Tetragonal TiReFeRh from first principles

TiReFeRh was modelled from TiReFeCo (P4mm; itself made from CoFe by substitution) by replacing Co by Rh.

LDA: plane-wave DFT (VASP), gave the structure
PBEsol: all-electron DFT (FLEUR), at the LDA geometry

Computing times, on virtual CPUs of a shared server
Method | k-points | One run
LDA (VASP) | 12×12×6 | not given
PBEsol (FLEUR) | 12×12×6 | 9.2 min on 4 CPUs
One run is the wall time to compute the 4-atom cell from scratch, at fixed geometry with those k-points, plus any analysis of its bands, orbitals and charges, which differs between methods.

The density of states is a broadened average over interpolated bands, and can be 20% or more from the value at the Fermi level itself. The Fermi velocity is from interpolated bands, which at times puts it 10 to 20% too low. Bulk TiReFeRh was computed with parallel spins. At its relaxed geometry under LDA, the lower of two antiparallel starts ends within 15 meV per magnetic atom, so the true order is left open.

data_TiReFeRh
_symmetry_space_group_name_H-M 'P4mm'
_symmetry_Int_Tables_number 99
_cell_length_a 2.904
_cell_length_b 2.904
_cell_length_c 6.228
_cell_angle_alpha 90
_cell_angle_beta 90
_cell_angle_gamma 90
loop_
_atom_site_label
_atom_site_fract_x
_atom_site_fract_y
_atom_site_fract_z
Ti1 0.5 0.5 0.2156
Fe1 0 0 0.0265
Rh1 0.5 0.5 0.7587
Re1 0 0 0.4992

Property | LDA | PBEsol
Formation energy (eV/atom) | −0.111 | n/a
Spin moment per atom (μB) | 0.28 | 0.37
Volume per atom (Å³) | 13.13 | n/a
Density of states at E_F (states/eV per atom) | 0.95 | 0.82
Mean Fermi velocity (10⁵ m/s) | 2.3 | 2.6

It has no band gap in LDA, and the states at the Fermi level are mainly Fe d and Rh d. In Quantum ESPRESSO, LDA gives a spin moment per atom of 0.34 μB. The machine-learned potential MACE-MPA-0 has no result, as it relaxes the crystal to another structure.